Relaxed structures: As2OS2

In As2OS2, a fraction x of the S atoms was replaced by Se. Every composition used one cell of 10 atoms with 4 of these sites, and the atoms and the lattice relaxed.

As2OS2 (P1), relaxed in HSE06+D3(BJ) (our DFT code):
10
Lattice="4.2697 -0.1976 0.0097 0.1324 5.3507 0.6335 0.3682 3.0577 8.8878" pbc="T T T"
As 4.344 5.037 0.922
As 2.688 2.283 2.394
S 2.775 5.41 2.547
O 0.978 2.367 2.909
O 3.098 2.164 4.146
As 0.536 2.261 4.66
S 0.927 4.459 5.135
As 3.652 4.655 6.78
S 3.151 2.529 7.362
S 0.818 5.056 8.572

As4O2SeS3 (P1), relaxed in rVV10 (our DFT code):
10
Lattice="4.351 -0.1849 -0.0067 0.1534 5.503 0.4294 0.3389 2.7669 9.245" pbc="T T T"
As 4.475 5.227 0.61
S 2.874 5.341 2.321
As 2.738 2.134 2.489
O 0.976 2.216 3.005
O 3.143 1.978 4.301
As 0.559 2.144 4.819
S 0.877 4.461 5.252
As 3.624 4.576 6.938
S 3.21 2.367 7.532
Se 0.833 5.079 8.939

As4O2SeS3 (P1), relaxed in HSE06+D3(BJ) (our DFT code):
10
Lattice="4.2728 -0.2121 0.0115 0.1135 5.3891 0.6182 0.3652 3.0422 8.9622" pbc="T T T"
As 4.322 5.084 0.908
As 2.676 2.243 2.444
S 2.756 5.413 2.54
O 0.963 2.312 2.958
O 3.084 2.106 4.197
As 0.519 2.233 4.709
S 0.907 4.438 5.138
As 3.621 4.66 6.766
S 3.165 2.548 7.422
Se 0.878 5.201 8.647

As2OSeS (P1), relaxed in rVV10 (our DFT code):
10
Lattice="4.3277 -0.1442 -0.019 0.2035 5.5244 0.3521 0.3349 2.64 9.3631" pbc="T T T"
As 0.293 5.262 0.505
Se 2.883 5.294 2.314
As 2.735 2.29 2.457
O 0.978 2.409 2.977
O 3.144 2.183 4.263
As 0.58 2.267 4.803
S 0.859 4.577 5.412
As 3.649 4.46 7.146
Se 3.343 7.51 7.842
S 0.798 4.617 9.043

As2OSeS (P1), relaxed in HSE06+D3(BJ) (our DFT code):
10
Lattice="4.2491 -0.1551 0.0015 0.186 5.4413 0.6192 0.377 3.064 9.1038" pbc="T T T"
As 0.228 5.256 0.879
As 2.707 2.403 2.467
Se 2.787 5.469 2.61
O 1 2.521 2.983
O 3.117 2.29 4.218
As 0.577 2.365 4.743
S 0.917 4.569 5.286
As 3.631 4.699 6.953
Se 3.103 2.411 7.46
S 0.819 5.009 8.765

As4O2Se3S (P1), relaxed in rVV10 (our DFT code):
10
Lattice="4.2997 -0.181 -0.0185 0.1559 5.5487 0.3935 0.3114 2.713 9.4523" pbc="T T T"
As 0.252 5.311 0.538
Se 2.808 5.254 2.37
As 2.688 2.22 2.476
O 0.931 2.322 3.006
O 3.086 2.136 4.295
As 0.543 2.242 4.832
Se 0.932 4.78 5.449
As 3.551 4.571 7.29
Se 3.074 2.102 7.566
S 0.773 4.719 9.193

As4O2Se3S (P1), relaxed in HSE06+D3(BJ) (our DFT code):
10
Lattice="4.2169 -0.1662 -0.0064 0.17 5.4678 0.5514 0.35 2.9612 9.1885" pbc="T T T"
As 0.217 5.259 0.777
As 2.668 2.318 2.445
Se 2.751 5.398 2.532
O 0.962 2.437 2.97
O 3.068 2.231 4.205
As 0.559 2.324 4.734
Se 0.95 4.688 5.306
As 3.532 4.67 7.1
Se 3.052 2.343 7.478
S 0.806 4.898 8.908

As4O2Se3S (P1), relaxed in PBEsol+D3(BJ) (SIESTA) (doubtful: this method may have relaxed the cell to another structure than the given one):
10
Lattice="3.9428 -0.134 -0.0552 0.1892 5.3375 0.4813 0.2375 2.7844 9.1258" pbc="T T T"
As 0.685 5.003 0.623
As 2.598 2.245 2.281
Se 2.702 5.029 2.423
O 0.661 2.309 2.86
O 2.648 2.154 4.165
As 0.626 2.197 4.744
Se 0.79 4.843 5.284
As 2.833 4.644 7.079
Se 2.879 7.478 7.751
S 0.821 4.727 8.943

As2OSe2 (P21), relaxed in rVV10 (our DFT code):
{"group": "P2_1", "cell": {"a": 5.644, "b": 4.373, "c": 9.295, "beta": 101.74}, "sites": [["As", "2a", 0.0602, 0.3935, 0.6287], ["As", "2a", 0.3741, 0.474, 0.1339], ["O", "2a", 0.0286, 0.7925, 0.5705], ["Se", "2a", 0.2258, 0.8429, 0.9206], ["Se", "2a", 0.4766, 0.83, 0.345]]}

As2OSe2 (P21), relaxed in HSE06+D3(BJ) (our DFT code):
{"group": "P2_1", "cell": {"a": 5.524, "b": 4.282, "c": 8.851, "beta": 99.62}, "sites": [["As", "2a", 0.0574, 0.3832, 0.6307], ["As", "2a", 0.3807, 0.4841, 0.138], ["O", "2a", 0.0236, 0.7788, 0.5698], ["Se", "2a", 0.231, 0.8495, 0.9288], ["Se", "2a", 0.4949, 0.8371, 0.349]]}

As2OSe2 (P21), relaxed in PBEsol+D3(BJ) (SIESTA) (doubtful: this method may have relaxed the cell to another structure than the given one):
{"group": "P2_1", "cell": {"a": 5.41, "b": 4.066, "c": 8.955, "beta": 100.89}, "sites": [["As", "2a", 0.054, 0.3936, 0.637], ["As", "2a", 0.3582, 0.417, 0.1408], ["O", "2a", 0.0262, 0.8364, 0.5764], ["Se", "2a", 0.217, 0.8371, 0.9198], ["Se", "2a", 0.4547, 0.8486, 0.3478]]}
